Computed properties of Zr3W3N4 (C2)

The starting structure is that of Zr3N2 (R-3c), with half of the Zr replaced by W in one ordered arrangement.

Method
r2SCAN: meta-GGA DFT (our DFT code), gave the structure
HSE06: hybrid DFT (our DFT code), at the r2SCAN geometry
PBEsol: plane-wave DFT (our DFT code), relaxed for itself

Computing times, on virtual CPUs of a shared AMD EPYC server
Method | k-points | One run
r2SCAN (our DFT code) | 7×7×6 | 93 s on 1 CPU
r2SCAN (VASP) | 7×7×6 | not given
PBEsol (our DFT code) | 7×7×6 | 58 s on 1 CPU
r2SCAN+SOC (our DFT code) | 7×7×6 | 4.1 min on 2 CPUs
HSE06 (our DFT code) | 7×7×6 | 4.7 min on 6 CPUs
HSE12s (our DFT code) | 7×7×6 | 3.1 min on 6 CPUs
One run is the wall time to compute the 10-atom cell from scratch, at fixed geometry with those k-points, plus any analysis of its bands, orbitals and charges, which differs between methods.

HSE06 tends to make a metal's bands too wide and its moments too large, so a GGA is often nearer to measurement. The density of states is a broadened average over interpolated bands, and can be 20% or more from the value at the Fermi level itself.

Structure
The crystal is monoclinic (C2). Its primitive cell in POSCAR format:
Zr3W3N4
1.0
4.5714 -2.656 -0.0117
4.5714 2.656 -0.0117
-3.0603 0 5.2464
N Zr W
4 3 3
Direct
0.3534 0.8456 0.2766
0.1544 0.6466 0.7234
0.8328 0.3249 0.7577
0.6751 0.1672 0.2423
0.4198 0.5802 0.5
0.251 0.0807 0.0034
0.9193 0.749 0.9966
0.0712 0.2509 0.4924
0.7491 0.9288 0.5076
0.5739 0.4261 0

Stability
At 0 K, PBEsol finds no imaginary vibration at the zone centre, though the machine-learned potential MACE-MPA-0 finds a vibration that is very soft or unstable.

Properties
Property | Method and value
Formation energy (eV/atom) | r2SCAN gives −0.849, PBEsol gives −0.917
Volume per atom (Å³) | r2SCAN gives 12.72, PBEsol gives 12.48
Bulk modulus (GPa) | PBEsol gives 281
Density of states at E_F (states/eV per atom) | r2SCAN gives 0.44, HSE06 gives 0.34, PBEsol gives 0.46
Shear modulus (GPa) | PBEsol gives 129
Debye temperature from elasticity (K) | PBEsol gives 476

It has no band gap in r2SCAN, and the states at the Fermi level are mainly W d and Zr d. It has none in HSE06 or HSE12s either.